Relaxed structures: Ga3AsSb2

One point defect at a time was put into Ga3AsSb2: As vacancy; Ga-on-As antisite. The perfect cell has 24 atoms. Its lattice was held, and the atoms relaxed.

A neutral Ga-on-As antisite in Ga3AsSb2 (P3m1), 24-atom cell, relaxed in PBE (VASP):
{"group": "P3m1", "cell": {"a": 8.583, "c": 10.507}, "sites": [["As", "3d", 0.0013, 0.5007, 0.0813], ["Ga", "1a", 0, 0, 0.0808], ["Ga", "1a", 0, 0, 0.3177], ["Ga", "1b", "1/3", "2/3", 0.6598], ["Ga", "1c", "2/3", "1/3", 0.0148], ["Ga", "3d", 0.1641, 0.3282, 0.0171], ["Ga", "3d", 0.3325, 0.1662, 0.6679], ["Ga", "3d", 0.5011, 0.0022, 0.3178], ["Sb", "1b", "1/3", "2/3", 0.4064], ["Sb", "1c", "2/3", "1/3", 0.7576], ["Sb", "3d", 0.1682, 0.3364, 0.7577], ["Sb", "3d", 0.3325, 0.1663, 0.4125]]}
